Trigonal K2Sn2PSb from first principles

The starting structure is that of NaSnSb (P6_3mc), with Na replaced by K and half of the Sb replaced by P in one ordered arrangement.

Method
We optimised the atoms and lattice with plane-wave PBE in VASP, keeping the symmetry. We then ran G0W0@PBE (ABINIT) and r2SCAN (GPAW) on the result. For comparison we relaxed it with the machine-learned potential PET-MAD-S 1.6.

Computing times, on virtual CPUs of a shared server
Method | k-points | One run
PBE (VASP) | 7×7×2 | not given
r2SCAN (GPAW) | 7×7×2 | 11 min on 2 CPUs
HSE06 (VASP) | 4×4×1 | not given
G0W0@PBE (ABINIT) | 3×3×1 | not given
PET-MAD-S 1.6 | n/a | under 1 s on 1 CPU
One run is the wall time to compute the 6-atom cell from scratch, at fixed geometry with those k-points, plus any analysis of its bands, orbitals and charges, which differs between methods.

The G0W0@PBE gap is rough, as its k-mesh is coarse. The formation energy's elemental references include orthorhombic P.

Structure
The crystal is trigonal, P3m1 (No. 156), with a = 4.259 Å, c = 13.018 Å. Its sites are P 1c (2/3, 1/3, 0.1874); K 1b (1/3, 2/3, 0.0186), 1c (2/3, 1/3, 0.4921); Sn 1a (0, 0, 0.2798), 1a (0, 0, 0.8032); Sb 1b (1/3, 2/3, 0.6877).

Stability
At 0 K, PBE finds no imaginary vibration at the zone centre.

Properties
Property | Method and value
Band gap (eV) | PBE gives 0.23, G0W0@PBE gives 0.42, r2SCAN gives 0.37
Formation energy (eV/atom) | PBE gives −0.327, PET-MAD-S 1.6 gives −0.434
Volume per atom (Å³) | PBE gives 34.09, PET-MAD-S 1.6 gives 32.96
Bulk modulus (GPa) | PBE gives 24, PET-MAD-S 1.6 gives 28
Shear modulus (GPa) | PBE gives 14, PET-MAD-S 1.6 gives 17
Debye temperature from elasticity (K) | PBE gives 199, PET-MAD-S 1.6 gives 216
Highest TO phonon at Γ (cm⁻¹) | PBE gives 260, PET-MAD-S 1.6 gives 271

The PBE gap is so narrow that the bands may be crossed or inverted.